Relaxed structures: PtBi2

The amount of Zn in PtBi2 was varied, by putting it in place of one Pt atom in cells of 24 and 12 atoms. In each cell the atoms and the lattice relaxed.

Zn substituting for Pt in PtBi2 (Pa-3), 12.5% Zn, relaxed in PBE (Quantum ESPRESSO):
{"group": "R-3", "cell": {"a": 9.698, "c": 23.781}, "sites": [["Bi", "6c", 0, 0, 0.1852], ["Bi", "6c", 0, 0, 0.3149], ["Bi", "18f", 0.0042, 0.2521, 0.4381], ["Bi", "18f", 0.0101, 0.2604, 0.9375], ["Pt", "3b", 0, 0, 0.5], ["Pt", "9d", 0, 0.5, 0.5], ["Pt", "9e", 0, 0.5, 0], ["Zn", "3a", 0, 0, 0]]}

Zn substituting for Pt in PtBi2 (Pa-3), 25% Zn, relaxed in PBE (Quantum ESPRESSO):
{"group": "R-3", "cell": {"a": 9.739, "c": 11.907}, "sites": [["Bi", "6c", 0, 0, 0.3694], ["Bi", "18f", 0.0079, 0.748, 0.1252], ["Pt", "9e", 0, 0.5, 0], ["Zn", "3a", 0, 0, 0]]}
